Relaxed structures: TiTaNb2N4

In TiTaNb2N4, every Ti atom was replaced by V, Zr or Hf. Each began in the structure of TiTaNb2N4, and the atoms and the lattice relaxed within its symmetry.

ZrTaNb2N4 (P4/mmm), held on the lattice of TiTaNb2N4, relaxed in PBEsol (VASP):
{"group": "P4/mmm", "cell": {"a": 3.075, "c": 8.656}, "sites": [["N", "1a", 0, 0, 0], ["N", "1b", 0, 0, 0.5], ["N", "2h", 0.5, 0.5, 0.2462], ["Nb", "2g", 0, 0, 0.2491], ["Ta", "1c", 0.5, 0.5, 0], ["Zr", "1d", 0.5, 0.5, 0.5]]}
